Relaxed structures: SnSiGeO6

One point defect at a time was put into SnSiGeO6: O vacancy (site 1 of 6); O vacancy (site 5 of 6); H interstitial. The perfect cell has 27 atoms. Its lattice was held, and the atoms relaxed.

A neutral O vacancy (site 1 of 6) in SnSiGeO6 (P1), 27-atom cell, relaxed in PBEsol (VASP):
26
Lattice="-4.9167 0.0103 5.7915 2.4077 4.5549 5.751 -2.4426 4.6185 -5.7754" pbc="T T T"
O -1.356 3.191 -2.746
Sn -5.216 4.578 -1.834
O -1.443 5.946 -1.273
O -4.001 4.011 -0.441
Ge -1.114 7.132 -0.015
Ge -3.542 2.399 0.068
O -1.891 2.698 0.672
O -1.942 6.67 1.475
O 0.511 2.066 1.586
Si -3.532 6.69 1.838
Si -1.061 2.252 1.997
O 0.727 5.203 2.31
O -3.966 5.221 2.386
O -1.61 0.941 2.719
O -3.865 7.807 2.989
Sn -0.47 4.316 3.622
Sn -5.172 4.605 3.788
O -1.376 5.871 4.487
O -4.005 1.291 4.645
O 0.777 4.046 5.171
O -3.981 4.06 5.241
Ge -3.6 2.483 5.859
O -1.884 2.458 6.22
O -4.327 7.176 6.216
O -2.016 6.5 7.274
Si -3.622 6.635 7.621

A neutral O vacancy (site 5 of 6) in SnSiGeO6 (P1), 27-atom cell, relaxed in PBEsol (VASP):
26
Lattice="-4.9167 0.0103 5.7915 2.4077 4.5549 5.751 -2.4426 4.6185 -5.7754" pbc="T T T"
O -1.228 3.094 -2.55
Sn -5.236 4.645 -1.992
O -1.265 5.774 -1.135
O -4.071 4.121 -0.509
Ge -3.58 2.535 0.014
Ge -1.158 7.09 -0.004
O -1.887 2.599 0.464
O -2.261 6.713 1.314
O 0.442 2.033 1.567
Si -1.151 2.073 1.845
Si -3.781 6.668 1.882
O 0.684 5.246 2.209
O -1.719 0.605 2.267
O -4.063 5.187 2.468
O -4.022 7.841 3
O -1.472 3.106 3.091
Sn -0.367 4.589 3.697
Sn -4.934 4.402 4.049
O -1.496 6.004 4.423
O -3.775 1.441 4.68
O 0.828 4.015 5.116
O -3.62 4.013 5.434
Ge -3.242 2.391 6.11
O -4.447 7.356 6.389
O -2.047 6.578 7.209
Si -3.617 6.725 7.66

A neutral H interstitial in SnSiGeO6 (P1), 27-atom cell, relaxed in PBEsol (VASP):
28
Lattice="-4.9167 0.0103 5.7915 2.4077 4.5549 5.751 -2.4426 4.6185 -5.7754" pbc="T T T"
O -1.495 3.164 -2.77
Sn -5.399 4.711 -2.066
O -1.703 5.666 -1.085
H -2.99 4.77 -0.77
O -3.85 4.194 -0.64
Ge -3.539 2.519 0.01
Ge -1.28 6.999 0.039
O -1.846 2.623 0.432
O -4.483 2.164 1.443
O 0.452 2.064 1.562
O -2.079 6.601 1.558
Si -1.163 2.095 1.849
Si -3.692 6.651 1.883
O -1.749 0.631 2.224
O -4.191 5.158 2.298
O 0.841 5.163 2.282
O -1.495 3.144 3.062
O -4.044 7.685 3.095
Sn -0.344 4.58 3.722
Sn -5.238 4.521 3.814
O -4.127 1.485 4.529
O -1.514 5.973 4.47
O 0.781 3.951 5.188
O -4.036 4.173 5.32
Ge -3.658 2.547 5.847
O -1.941 2.485 6.229
O -4.477 7.07 6.185
Si -3.681 6.669 7.567
